Crystal record: Nb2ReSe4Te2 (P3m1)

This crystal was built from Nb2MoSe4Te2 (P3m1) by replacing Mo by Re.

The geometry is from r2SCAN+rVV10 (VASP, 500 eV cutoff) under symmetry constraints. Values from rev-vdW-DF2 (VASP) follow a separate relaxation.

Computing times, on virtual CPUs of a shared Intel Xeon server
Method | k-points | One run
r2SCAN+rVV10 (VASP) | 11×11×2 | 4 min on 6 CPUs
rev-vdW-DF2 (VASP) | 11×11×2 | 2.8 min on 8 CPUs
TM (VASP) | 11×11×2 | 5.5 min on 2 CPUs
MS2 (VASP) | 11×11×2 | 50 min on 1 CPU
One run is the wall time to compute the 9-atom cell from scratch, at fixed geometry with those k-points, plus any analysis of its bands, orbitals and charges, which differs between methods.

A machine-learned potential finds that this structure, once disturbed, distorts and gains at least 38 meV per atom. The density of states is a broadened average over interpolated bands, and can be 20% or more from the value at the Fermi level itself.

data_Nb2ReSe4Te2
_symmetry_space_group_name_H-M 'P3m1'
_symmetry_Int_Tables_number 156
_cell_length_a 3.516
_cell_length_b 3.516
_cell_length_c 20.117
_cell_angle_alpha 90
_cell_angle_beta 90
_cell_angle_gamma 120
loop_
_atom_site_label
_atom_site_fract_x
_atom_site_fract_y
_atom_site_fract_z
Se1 0 0 0.2373
Se2 0 0 0.4008
Se3 0.3333 0.6667 0.0805
Se4 0.3333 0.6667 0.9169
Nb1 0 0 0.999
Nb2 0.3333 0.6667 0.3186
Re1 0 0 0.6412
Te1 0.3333 0.6667 0.5539
Te2 0.3333 0.6667 0.7276

Formation energy (eV/atom): r2SCAN+rVV10 gives −0.598, rev-vdW-DF2 gives −0.509
Volume per atom (Å³): r2SCAN+rVV10 gives 23.93, rev-vdW-DF2 gives 23.47
Density of states at E_F (states/eV per atom): r2SCAN+rVV10 gives 0.86, rev-vdW-DF2 gives 0.93

It has no band gap in r2SCAN+rVV10, and the states at the Fermi level are mainly Nb d and Re d. The hybrid HSE06 in the program VASP has no result, as it failed a test of convergence.